Relaxed structures: CeRuAsO

In CeRuAsO, every As atom was replaced by Sb or Bi. Each began in the structure of CeRuAsO, and the atoms and the lattice relaxed within its symmetry.

CeRuAsO (P4/nmm), spin-polarized, relaxed in PBEsol (our DFT code):
{"group": "P4/nmm", "origin": 2, "cell": {"a": 4.056, "c": 7.912}, "sites": [["As", "2c", 0.25, 0.25, 0.1631], ["Ce", "2c", 0.25, 0.25, 0.647], ["O", "2b", 0.25, 0.75, 0.5], ["Ru", "2a", 0.25, 0.75, 0]]}

CeRuAsO (P4/nmm), spin-polarized, relaxed in MS1 (VASP):
{"group": "P4/nmm", "origin": 2, "cell": {"a": 4.083, "c": 8.053}, "sites": [["As", "2c", 0.25, 0.25, 0.158], ["Ce", "2c", 0.25, 0.25, 0.6462], ["O", "2b", 0.25, 0.75, 0.5], ["Ru", "2a", 0.25, 0.75, 0]]}

CeRuAsO (P4/nmm), spin-polarized, relaxed in r2SCAN (our DFT code):
{"group": "P4/nmm", "origin": 2, "cell": {"a": 4.09, "c": 8.216}, "sites": [["As", "2c", 0.25, 0.25, 0.156], ["Ce", "2c", 0.25, 0.25, 0.6435], ["O", "2b", 0.25, 0.75, 0.5], ["Ru", "2a", 0.25, 0.75, 0]]}

CeRuAsO (P4/nmm), spin-polarized, relaxed in HSE06 (our DFT code) (doubtful):
{"group": "P4/nmm", "origin": 2, "cell": {"a": 4.084, "c": 8.435}, "sites": [["As", "2c", 0.25, 0.25, 0.1503], ["Ce", "2c", 0.25, 0.25, 0.6395], ["O", "2b", 0.25, 0.75, 0.5], ["Ru", "2a", 0.25, 0.75, 0]]}

CeRuSbO (P4/nmm), spin-polarized, relaxed in MS1 (VASP):
{"group": "P4/nmm", "origin": 2, "cell": {"a": 4.216, "c": 8.622}, "sites": [["Ce", "2c", 0.25, 0.25, 0.6293], ["O", "2b", 0.25, 0.75, 0.5], ["Ru", "2a", 0.25, 0.75, 0], ["Sb", "2c", 0.25, 0.25, 0.1677]]}

CeRuSbO (P4/nmm), spin-polarized, relaxed in HSE06 (our DFT code):
{"group": "P4/nmm", "origin": 2, "cell": {"a": 4.22, "c": 8.778}, "sites": [["Ce", "2c", 0.25, 0.25, 0.6267], ["O", "2b", 0.25, 0.75, 0.5], ["Ru", "2a", 0.25, 0.75, 0], ["Sb", "2c", 0.25, 0.25, 0.1635]]}

CeRuBiO (P4/nmm), spin-polarized, relaxed in MS1 (VASP):
{"group": "P4/nmm", "origin": 2, "cell": {"a": 4.236, "c": 8.919}, "sites": [["Bi", "2c", 0.25, 0.25, 0.1772], ["Ce", "2c", 0.25, 0.25, 0.6246], ["O", "2b", 0.25, 0.75, 0.5], ["Ru", "2a", 0.25, 0.75, 0]]}

CeRuBiO (P4/nmm), spin-polarized, relaxed in HSE06 (our DFT code):
{"group": "P4/nmm", "origin": 2, "cell": {"a": 4.258, "c": 8.942}, "sites": [["Bi", "2c", 0.25, 0.25, 0.1721], ["Ce", "2c", 0.25, 0.25, 0.6223], ["O", "2b", 0.25, 0.75, 0.5], ["Ru", "2a", 0.25, 0.75, 0]]}

CeRuSbO (P4/nmm), held on the lattice of CeRuAsO, spin-polarized, relaxed in PBEsol (our DFT code):
{"group": "P4/nmm", "origin": 2, "cell": {"a": 4.056, "c": 7.912}, "sites": [["Ce", "2c", 0.25, 0.25, 0.6409], ["O", "2b", 0.25, 0.75, 0.5], ["Ru", "2a", 0.25, 0.75, 0], ["Sb", "2c", 0.25, 0.25, 0.1883]]}

CeRuSbO (P4/nmm), held on the lattice of CeRuAsO, spin-polarized, relaxed in MS1 (VASP):
{"group": "P4/nmm", "origin": 2, "cell": {"a": 4.083, "c": 8.054}, "sites": [["Ce", "2c", 0.25, 0.25, 0.6403], ["O", "2b", 0.25, 0.75, 0.5], ["Ru", "2a", 0.25, 0.75, 0], ["Sb", "2c", 0.25, 0.25, 0.1826]]}

CeRuSbO (P4/nmm), held on the lattice of CeRuAsO, spin-polarized, relaxed in r2SCAN (our DFT code):
{"group": "P4/nmm", "origin": 2, "cell": {"a": 4.09, "c": 8.217}, "sites": [["Ce", "2c", 0.25, 0.25, 0.6371], ["O", "2b", 0.25, 0.75, 0.5], ["Ru", "2a", 0.25, 0.75, 0], ["Sb", "2c", 0.25, 0.25, 0.1803]]}

CeRuSbO (P4/nmm), held on the lattice of CeRuAsO, spin-polarized, relaxed in HSE06 (our DFT code) (doubtful):
{"group": "P4/nmm", "origin": 2, "cell": {"a": 4.084, "c": 8.434}, "sites": [["Ce", "2c", 0.25, 0.25, 0.6335], ["O", "2b", 0.25, 0.75, 0.5], ["Ru", "2a", 0.25, 0.75, 0], ["Sb", "2c", 0.25, 0.25, 0.1744]]}
